Relaxed structures: Ni3N

In Ni3N, one N atom in 6 was replaced by C, O or P. All runs used one cell of 24 atoms, in which the atoms and the lattice relaxed.

Ni3N (P6322), relaxed in SOGGA (VASP):
{"group": "P6_322", "cell": {"a": 4.533, "c": 4.234}, "sites": [["N", "2d", "1/3", "2/3", 0.75], ["Ni", "6g", 0, 0.3287, 0.5]]}

C substituting for N in Ni3N (P6322), 1 in 6, relaxed in r2SCAN (our DFT code):
{"group": "R32", "cell": {"a": 7.906, "c": 12.755}, "sites": [["C", "3a", 0, 0, 0], ["N", "6c", 0, 0, 0.3338], ["N", "9e", 0, 0.3351, 0.5], ["Ni", "18f", 0.1079, 0.8839, 0.0835], ["Ni", "18f", 0.109, 0.8851, 0.7496], ["Ni", "18f", 0.1093, 0.5555, 0.0831]]}

C substituting for N in Ni3N (P6322), 1 in 6, relaxed in PBEsol (our DFT code):
{"group": "R32", "cell": {"a": 7.861, "c": 12.752}, "sites": [["C", "3a", 0, 0, 0], ["N", "6c", 0, 0, 0.3337], ["N", "9e", 0, 0.3349, 0.5], ["Ni", "18f", 0.1081, 0.8839, 0.0835], ["Ni", "18f", 0.109, 0.8852, 0.7497], ["Ni", "18f", 0.1094, 0.5555, 0.0831]]}

C substituting for N in Ni3N (P6322), 1 in 6, relaxed in SOGGA (VASP):
{"group": "R32", "cell": {"a": 7.839, "c": 12.731}, "sites": [["C", "3a", 0, 0, 0], ["N", "6c", 0, 0, 0.3337], ["N", "9e", 0, 0.3349, 0.5], ["Ni", "18f", 0.108, 0.8835, 0.0836], ["Ni", "18f", 0.1089, 0.8848, 0.7497], ["Ni", "18f", 0.1092, 0.5557, 0.0831]]}

C substituting for N in Ni3N (P6322), 1 in 6, relaxed in HISS (our DFT code):
{"group": "R32", "cell": {"a": 7.87, "c": 12.667}, "sites": [["C", "3a", 0, 0, 0], ["N", "6c", 0, 0, 0.3347], ["N", "9e", 0, 0.3372, 0.5], ["Ni", "18f", 0.108, 0.2221, 0.4166], ["Ni", "18f", 0.1096, 0.8881, 0.0839], ["Ni", "18f", 0.1097, 0.2209, 0.7491]]}

C substituting for N in Ni3N (P6322), 1 in 6, relaxed in HSE06 (our DFT code):
{"group": "R32", "cell": {"a": 7.899, "c": 12.73}, "sites": [["C", "3a", 0, 0, 0], ["N", "6c", 0, 0, 0.3343], ["N", "9e", 0, 0.3362, 0.5], ["Ni", "18f", 0.1093, 0.887, 0.0838], ["Ni", "18f", 0.1094, 0.2225, 0.4165], ["Ni", "18f", 0.1108, 0.2217, 0.7493]]}

O substituting for N in Ni3N (P6322), 1 in 6, relaxed in r2SCAN (our DFT code):
{"group": "R32", "cell": {"a": 7.953, "c": 12.731}, "sites": [["N", "6c", 0, 0, 0.3316], ["N", "9e", 0, 0.3306, 0.5], ["Ni", "18f", 0.1026, 0.5542, 0.7532], ["Ni", "18f", 0.1087, 0.5546, 0.4169], ["Ni", "18f", 0.109, 0.8867, 0.4159], ["O", "3a", 0, 0, 0]]}

O substituting for N in Ni3N (P6322), 1 in 6, relaxed in PBEsol (our DFT code):
{"group": "R32", "cell": {"a": 7.905, "c": 12.728}, "sites": [["N", "6c", 0, 0, 0.3317], ["N", "9e", 0, 0.3308, 0.5], ["Ni", "18f", 0.1026, 0.5543, 0.7531], ["Ni", "18f", 0.1085, 0.5546, 0.4169], ["Ni", "18f", 0.1089, 0.8866, 0.4159], ["O", "3a", 0, 0, 0]]}

O substituting for N in Ni3N (P6322), 1 in 6, relaxed in SOGGA (VASP):
{"group": "R32", "cell": {"a": 7.883, "c": 12.707}, "sites": [["N", "6c", 0, 0, 0.3318], ["N", "9e", 0, 0.331, 0.5], ["Ni", "18f", 0.1026, 0.5546, 0.7529], ["Ni", "18f", 0.1084, 0.5549, 0.4169], ["Ni", "18f", 0.1089, 0.8863, 0.4159], ["O", "3a", 0, 0, 0]]}

O substituting for N in Ni3N (P6322), 1 in 6, relaxed in HSE06 (our DFT code):
{"group": "R32", "cell": {"a": 7.948, "c": 12.756}, "sites": [["N", "6c", 0, 0, 0.3305], ["N", "9e", 0, 0.3262, 0.5], ["Ni", "18f", 0.1074, 0.2234, 0.7494], ["Ni", "18f", 0.1078, 0.5509, 0.7543], ["Ni", "18f", 0.109, 0.8892, 0.4158], ["O", "3a", 0, 0, 0]]}

P substituting for N in Ni3N (P6322), 1 in 6, relaxed in r2SCAN (our DFT code):
{"group": "R32", "cell": {"a": 8.081, "c": 12.744}, "sites": [["N", "6c", 0, 0, 0.3278], ["N", "9e", 0, 0.3266, 0.5], ["Ni", "18f", 0.0832, 0.5585, 0.7569], ["Ni", "18f", 0.106, 0.2183, 0.412], ["Ni", "18f", 0.1083, 0.2247, 0.7525], ["P", "3a", 0, 0, 0]]}

P substituting for N in Ni3N (P6322), 1 in 6, relaxed in PBEsol (our DFT code):
{"group": "R32", "cell": {"a": 8.038, "c": 12.734}, "sites": [["N", "6c", 0, 0, 0.3276], ["N", "9e", 0, 0.3261, 0.5], ["Ni", "18f", 0.083, 0.5579, 0.757], ["Ni", "18f", 0.1062, 0.2183, 0.4119], ["Ni", "18f", 0.1082, 0.5498, 0.4191], ["P", "3a", 0, 0, 0]]}

P substituting for N in Ni3N (P6322), 1 in 6, relaxed in SOGGA (VASP):
{"group": "R32", "cell": {"a": 8.012, "c": 12.719}, "sites": [["N", "6c", 0, 0, 0.3277], ["N", "9e", 0, 0.3263, 0.5], ["Ni", "18f", 0.0831, 0.5579, 0.7571], ["Ni", "18f", 0.1067, 0.2186, 0.412], ["Ni", "18f", 0.1078, 0.55, 0.4189], ["P", "3a", 0, 0, 0]]}

P substituting for N in Ni3N (P6322), 1 in 6, relaxed in HISS (our DFT code):
{"group": "R32", "cell": {"a": 8.004, "c": 12.787}, "sites": [["N", "6c", 0, 0, 0.329], ["N", "9e", 0, 0.3261, 0.5], ["Ni", "18f", 0.089, 0.5577, 0.7583], ["Ni", "18f", 0.1014, 0.2221, 0.7508], ["Ni", "18f", 0.1033, 0.2163, 0.4132], ["P", "3a", 0, 0, 0]]}

P substituting for N in Ni3N (P6322), 1 in 6, relaxed in HSE06 (our DFT code):
{"group": "R32", "cell": {"a": 8.046, "c": 12.81}, "sites": [["N", "6c", 0, 0, 0.3288], ["N", "9e", 0, 0.3263, 0.5], ["Ni", "18f", 0.0873, 0.5575, 0.758], ["Ni", "18f", 0.1031, 0.2228, 0.7513], ["Ni", "18f", 0.1041, 0.2167, 0.4128], ["P", "3a", 0, 0, 0]]}
